YTaReZn (F-43m)

This crystal was derived from ScTaReZn (F-43m; itself made from Ti2ReZn by substitution) by replacing Sc by Y.

The geometry is from PBEsol (VASP, 450 eV cutoff) under symmetry constraints. Single-point runs followed with r2SCAN (VASP). Values from the machine-learned potential MACE-MPA-0 follow a separate relaxation.

Computing times, on virtual CPUs of a shared server
Method | k-points | One run
PBEsol (VASP) | 11×11×11 | 51 s on 1 CPU
r2SCAN (VASP) | 11×11×11 | 10 min on 1 CPU
MACE-MPA-0 | n/a | under 1 s on 1 CPU
One run is the wall time to compute the 4-atom cell from scratch, at fixed geometry with those k-points, plus any analysis of its bands, orbitals and charges, which differs between methods.

The density of states is a broadened average over interpolated bands, and can be 20% or more from the value at the Fermi level itself. The Fermi velocity is from interpolated bands, which at times puts it 10 to 20% too low.

The crystal is cubic (F-43m). Its primitive cell in extended XYZ format, in Å:
4
Lattice="0 3.2871 3.2871 3.2871 0 3.2871 3.2871 3.2871 0" pbc="T T T"
Y 1.644 1.644 1.644
Zn 0 0 0
Ta 4.931 4.931 4.931
Re 3.287 3.287 3.287

Formation energy (eV/atom): PBEsol gives 0.063, MACE-MPA-0 gives 0.029
Volume per atom (Å³): PBEsol gives 17.76, MACE-MPA-0 gives 17.82
Bulk modulus (GPa): MACE-MPA-0 gives 146
Density of states at E_F (states/eV per atom): PBEsol gives 0.73, r2SCAN gives 0.64
Mean Fermi velocity (10⁵ m/s): PBEsol gives 3.3, r2SCAN gives 3.4

It has no band gap in PBEsol.

At 0 K, MACE-MPA-0 finds no imaginary vibration in a supercell of 32 atoms. In PBEsol it is unstable against its elements.